Tetragonal NbIrGe from first principles

NbIrGe was built from TaIrGe (F-43m) by rearranging the Ge and Ta atoms into a pattern of space group P-42m, then replacing Ta by Nb.

Method
Our DFT code relaxed the cell in r2SCAN, with our DFT code's soft PAW datasets, plane waves to 500 eV, Gaussian smearing of 0.1 eV. A copy was also relaxed with the hybrid HSE06 (our DFT code), PBEsol (our DFT code) and the machine-learned potential PET-OMat-S.

Computing times, on virtual CPUs of a shared AMD EPYC server
Method | k-points | One run
r2SCAN (our DFT code) | 6×6×6 | 2.6 min on 1 CPU
PBEsol (our DFT code) | 6×6×6 | 1.7 min on 1 CPU
r2SCAN+D3(BJ) (our DFT code) | 6×6×6 | 90 s on 1 CPU
HSE06 (our DFT code) | 6×6×6 | 77 s on 12 CPUs
PET-OMat-S | n/a | under 1 s on 1 CPU
One run is the wall time to compute the 12-atom cell from scratch, at fixed geometry with those k-points, plus any analysis of its bands, orbitals and charges, which differs between methods.

HSE06 tends to make a metal's bands too wide and its moments too large, so a GGA is often nearer to measurement. The density of states is a broadened average over interpolated bands, and can be 20% or more from the value at the Fermi level itself.

Properties
Property | r2SCAN | HSE06 | PBEsol | PET-OMat-S
Formation energy (eV/atom) | −0.462 | −0.543 | −0.365 | −0.366
Volume per atom (Å³) | 18.29 | 18.09 | 18.01 | 18.70
Bulk modulus (GPa) | 188 | n/a | 190 | 169
Density of states within 0.4 eV of E_F (states/eV per atom) | 0.22 | 0.11 | 0.32 | n/a
Shear modulus (GPa) | 71 | n/a | 66 | 61
Debye temperature from elasticity (K) | 325 | n/a | 312 | 303
Highest phonon at Γ (cm⁻¹) | n/a | n/a | 287 | 284

It has no band gap in r2SCAN. It has none in HSE06 either. GAM in the program VASP disagrees on the formation energy, giving 0.012 eV/atom.

Stability
At 0 K, PBEsol finds no imaginary vibration at the zone centre.

Structure
The crystal is tetragonal (P-42m). Its primitive cell in extended XYZ format, in Å:
12
Lattice="-6.1207 0 0 0 0 6.1207 0 5.859 0" pbc="T T T"
Ge -3.06 2.93 3.06
Ge -3.06 0 0
Ge 0 0 3.06
Ge 0 0 0
Nb 0 2.93 0
Nb 0 2.93 3.06
Nb -3.06 2.93 0
Nb -3.06 0 3.06
Ir -1.514 4.351 4.607
Ir -1.514 1.508 1.514
Ir -4.607 1.508 4.607
Ir -4.607 4.351 1.514